Relaxed structures: NaMnH4

Films of NaMnH4 with (010) faces were cut to different thicknesses. Each has the bulk's composition, and bare surfaces. Indices refer to the conventional cell of the ordered crystal (Cmmm). The in-plane lattice was held at the bulk's, and all atoms relaxed.

NaMnH4 (Cmmm), spin-polarized, relaxed in PBEsol (GPAW):
{"group": "Cmmm", "cell": {"a": 6.451, "b": 6.718, "c": 2.713}, "sites": [["H", "4g", 0.2491, 0.5, 0], ["H", "4j", 0, 0.1585, 0.5], ["Mn", "2a", 0, 0, 0], ["Na", "2c", 0, 0.5, 0.5]]}

The (010) surface of NaMnH4 (Cmmm), 6.8 Å film, spin-polarized, relaxed in PBEsol (GPAW):
12
Lattice="2.713 0 0 0 6.4511 0 0 0 18.5157" pbc="T T F"
H 1.356 3.226 6.338
H 0 1.592 7.351
Mn 0 3.226 7.412
H 0 4.859 7.351
Na 1.356 0 7.773
H 1.356 3.226 8.493
H 1.356 0 10.023
Na 1.356 3.226 10.742
Mn 0 0 11.104
H 0 1.634 11.165
H 0 4.817 11.165
H 1.356 0 12.177

The (010) surface of NaMnH4 (Cmmm), 10.2 Å film, spin-polarized, relaxed in PBEsol (GPAW):
18
Lattice="2.713 0 0 0 6.4511 0 0 0 21.9018" pbc="T T F"
H 1.356 3.226 6.369
H 0 1.601 7.279
H 0 4.85 7.279
Mn 0 3.226 7.439
Na 1.356 0 7.685
H 1.356 3.226 8.532
H 1.356 0 9.888
Mn 0 0 10.951
H 0 1.621 10.951
Na 1.356 3.226 10.951
H 0 4.83 10.951
H 1.356 0 12.014
H 1.356 3.226 13.37
Na 1.356 0 14.217
Mn 0 3.226 14.463
H 0 1.601 14.623
H 0 4.85 14.623
H 1.356 3.226 15.532

The (010) surface of NaMnH4 (Cmmm), 13.5 Å film, spin-polarized, relaxed in PBEsol (GPAW):
24
Lattice="2.713 0 0 0 6.4511 0 0 0 25.288" pbc="T T F"
H 1.356 3.226 6.351
H 0 1.599 7.257
H 0 4.852 7.257
Mn 0 3.226 7.418
Na 1.356 0 7.723
H 1.356 3.226 8.511
H 1.356 0 9.924
H 0 1.607 10.771
H 0 4.844 10.771
Na 1.356 3.226 10.925
Mn 0 0 10.98
H 1.356 0 12.06
H 1.356 3.226 13.228
Mn 0 3.226 14.308
Na 1.356 0 14.363
H 0 1.619 14.517
H 0 4.832 14.517
H 1.356 3.226 15.364
H 1.356 0 16.777
Na 1.356 3.226 17.565
Mn 0 0 17.87
H 0 1.626 18.031
H 0 4.825 18.031
H 1.356 0 18.937
